Crystal record: Sc4Hf5ZrCo4 (P1)

Sc4Hf5ZrCo4 was derived from Sc2Zr3Co2 (C2/m) by replacing 83.3% of the Zr by Hf in an ordered pattern.

The geometry is from r2SCAN (our DFT code, 500 eV cutoff). Single-point runs followed with the hybrid HSE06 (our DFT code). Values from PBEsol (our DFT code) and the machine-learned potential PET-OMat-S follow a separate relaxation.

Computing times, on virtual CPUs of a shared AMD EPYC server
Method | k-points | One run
r2SCAN (our DFT code) | 6×5×5 | 2.8 min on 4 CPUs
r2SCAN (VASP) | 6×5×5 | not given
PBEsol (our DFT code) | 6×5×5 | 3.2 min on 2 CPUs
r2SCAN+rVV10 (our DFT code) | 6×5×5 | 4.4 min on 2 CPUs
HSE06 (our DFT code) | 6×5×5 | 4.2 min on 12 CPUs
HSE12 (our DFT code) | 6×5×5 | 5 min on 12 CPUs
PET-OMat-S | n/a | under 1 s on 1 CPU
One run is the wall time to compute the 14-atom cell from scratch, at fixed geometry with those k-points, plus any analysis of its bands, orbitals and charges, which differs between methods.

The properties listed below are for a state with no moment on Co. HSE06 tends to make a metal's bands too wide and its moments too large, so a GGA is often nearer to measurement. The density of states is a broadened average over interpolated bands, and can be 20% or more from the value at the Fermi level itself.

Formation energy (eV/atom): r2SCAN gives −0.166, PBEsol gives −0.245, PET-OMat-S gives −0.248
Volume per atom (Å³): r2SCAN gives 19.15, PBEsol gives 18.55, PET-OMat-S gives 19.30
Bulk modulus (GPa): PET-OMat-S gives 90
Density of states within 0.4 eV of E_F (states/eV per atom): r2SCAN gives 1.05, HSE06 gives 0.81, PBEsol gives 1.12

It has no band gap in r2SCAN. It has none in HSE06 or HSE12 either.

At 0 K, PET-OMat-S finds no imaginary vibration in a supercell of 56 atoms.

The crystal is triclinic (P1). Its primitive cell in POSCAR format:
Sc4Hf5ZrCo4
1.0
-5.5242 1.6449 0.0464
-0.0006 6.5774 -0.0004
-2.2057 -1.6438 -7.3598
Sc Co Hf Zr
4 4 5 1
Direct
0.507 0.0758 0.8092
0.5057 0.5758 0.8096
0.491 0.926 0.191
0.4914 0.4237 0.1909
0.1012 0.7835 0.2372
0.099 0.2849 0.2368
0.8993 0.2164 0.7618
0.9035 0.7143 0.7636
0.9995 0.0001 0.0001
0.0004 0.4994 0.998
0.1994 0.8425 0.5664
0.2029 0.3398 0.5643
0.8015 0.1584 0.435
0.7981 0.6595 0.4362